Relaxed structures: ZnSnP2

The amount of Co in ZnSnP2 was varied, by putting it in place of one Zn atom in cells of 32 and 16 atoms. In each cell the atoms and the lattice relaxed.

ZnSnP2 (I-42d), relaxed in SOGGA (VASP):
{"group": "I-42d", "cell": {"a": 5.6, "c": 11.239}, "sites": [["P", "8d", 0.2256, 0.25, 0.125], ["Sn", "4b", 0, 0, 0.5], ["Zn", "4a", 0, 0, 0]]}

Co substituting for Zn in ZnSnP2 (I-42d), 12.5% Co, spin-polarized, relaxed in r2SCAN (VASP):
{"group": "I-4", "cell": {"a": 7.974, "c": 22.553}, "sites": [["Co", "2d", 0, 0.5, 0.75], ["P", "8g", 0.0104, 0.7396, 0.3126], ["P", "8g", 0.0105, 0.7318, 0.8103], ["P", "8g", 0.0112, 0.2376, 0.0634], ["P", "8g", 0.0112, 0.2401, 0.5622], ["Sn", "4e", 0, 0, 0.2499], ["Sn", "4f", 0, 0.5, 0.0011], ["Sn", "8g", 0.2483, 0.2515, 0.8746], ["Zn", "2a", 0, 0, 0], ["Zn", "2b", 0, 0, 0.5], ["Zn", "2c", 0, 0.5, 0.25], ["Zn", "8g", 0.2484, 0.2515, 0.6258]]}

Co substituting for Zn in ZnSnP2 (I-42d), 12.5% Co, spin-polarized, relaxed in PBEsol (VASP) (doubtful):
{"group": "I-4", "cell": {"a": 7.924, "c": 22.36}, "sites": [["Co", "2d", 0, 0.5, 0.75], ["P", "8g", 0.011, 0.7394, 0.3122], ["P", "8g", 0.012, 0.2397, 0.562], ["P", "8g", 0.0122, 0.2341, 0.0646], ["P", "8g", 0.0161, 0.7169, 0.8068], ["Sn", "4e", 0, 0, 0.2484], ["Sn", "4f", 0, 0.5, 0.0025], ["Sn", "8g", 0.2441, 0.2534, 0.873], ["Zn", "2a", 0, 0, 0], ["Zn", "2b", 0, 0, 0.5], ["Zn", "2c", 0, 0.5, 0.25], ["Zn", "8g", 0.2465, 0.2514, 0.6263]]}

Co substituting for Zn in ZnSnP2 (I-42d), 12.5% Co, spin-polarized, relaxed in SOGGA (VASP) (doubtful):
{"group": "I-4", "cell": {"a": 7.891, "c": 22.273}, "sites": [["Co", "2d", 0, 0.5, 0.75], ["P", "8g", 0.0112, 0.7393, 0.3122], ["P", "8g", 0.0122, 0.2396, 0.562], ["P", "8g", 0.0123, 0.2338, 0.0647], ["P", "8g", 0.0166, 0.7167, 0.8068], ["Sn", "4e", 0, 0, 0.2482], ["Sn", "4f", 0, 0.5, 0.0026], ["Sn", "8g", 0.2439, 0.2536, 0.8729], ["Zn", "2a", 0, 0, 0], ["Zn", "2b", 0, 0, 0.5], ["Zn", "2c", 0, 0.5, 0.25], ["Zn", "8g", 0.2466, 0.2515, 0.6263]]}

Co substituting for Zn in ZnSnP2 (I-42d), 25% Co, spin-polarized, relaxed in r2SCAN (VASP):
16
Lattice="-2.8105 -2.8124 5.6292 2.8105 2.8124 5.6292 -5.6247 5.6284 0" pbc="T T T"
P -4.345 4.218 1.396
P -1.243 1.448 1.451
Co -0.001 2.813 2.822
Sn -2.813 5.628 2.815
P -4.215 1.531 4.22
P 1.365 1.569 4.192
P -7.032 4.099 4.22
P -1.366 4.057 4.192
Zn -2.821 -2.8 5.629
Sn -5.61 -0.008 5.629
Sn -0.013 0.01 5.629
Zn -2.802 2.802 5.629
P -4.092 4.224 7.025
P -1.57 1.366 7.08
Sn -0.001 2.813 8.439
Zn -2.813 5.628 8.442

Co substituting for Zn in ZnSnP2 (I-42d), 25% Co, spin-polarized, relaxed in PBEsol (VASP) (doubtful):
16
Lattice="-2.7848 -2.7872 5.5694 2.7848 2.7872 5.5694 -5.5685 5.5732 0" pbc="T T T"
P -4.316 4.172 1.371
P -1.13 1.481 1.506
Sn -2.784 5.573 2.82
P 1.275 1.697 4.079
P -1.275 3.877 4.079
P -4.178 1.518 4.179
P -6.959 4.055 4.179
Zn -2.799 -2.757 5.571
Sn -0.025 0.055 5.573
Zn -2.771 2.756 5.571
Sn 0.025 5.519 5.573
P -4.037 4.188 6.94
P -1.654 1.306 7.076
Co -2.785 0 8.344
Sn 0 2.787 8.331
Zn -2.784 5.573 8.35

Co substituting for Zn in ZnSnP2 (I-42d), 25% Co, spin-polarized, relaxed in SOGGA (VASP) (doubtful):
16
Lattice="-2.7722 -2.7738 5.5494 2.7722 2.7738 5.5494 -5.5442 5.5473 0" pbc="T T T"
P -4.298 4.152 1.367
P -1.122 1.472 1.499
Sn -2.772 5.547 2.813
P 1.271 1.69 4.065
P -1.271 3.857 4.065
P -4.16 1.513 4.164
P -6.929 4.034 4.164
Zn -2.786 -2.747 5.551
Sn -0.024 0.057 5.553
Zn -2.758 2.747 5.551
Sn 0.025 5.49 5.553
P -4.019 4.169 6.916
P -1.65 1.302 7.048
Co -2.772 0 8.312
Sn 0 2.774 8.299
Zn -2.772 5.547 8.321
